Relaxed structures: Pd

In pure Pd, one Pd atom in 27 was replaced by Al, Co or Cu. All runs used one cell of 27 atoms, in which the atoms and the lattice relaxed.

Al substituting for Pd in Pd (Fm-3m), 1 in 27, relaxed in PBEsol (VASP):
{"group": "Fm-3m", "cell": {"a": 11.605}, "sites": [["Al", "4a", 0, 0, 0], ["Pd", "24e", 0, 0, 0.3334], ["Pd", "32f", 0.1667, 0.1667, 0.3333], ["Pd", "48h", 0, 0.165, 0.165]]}
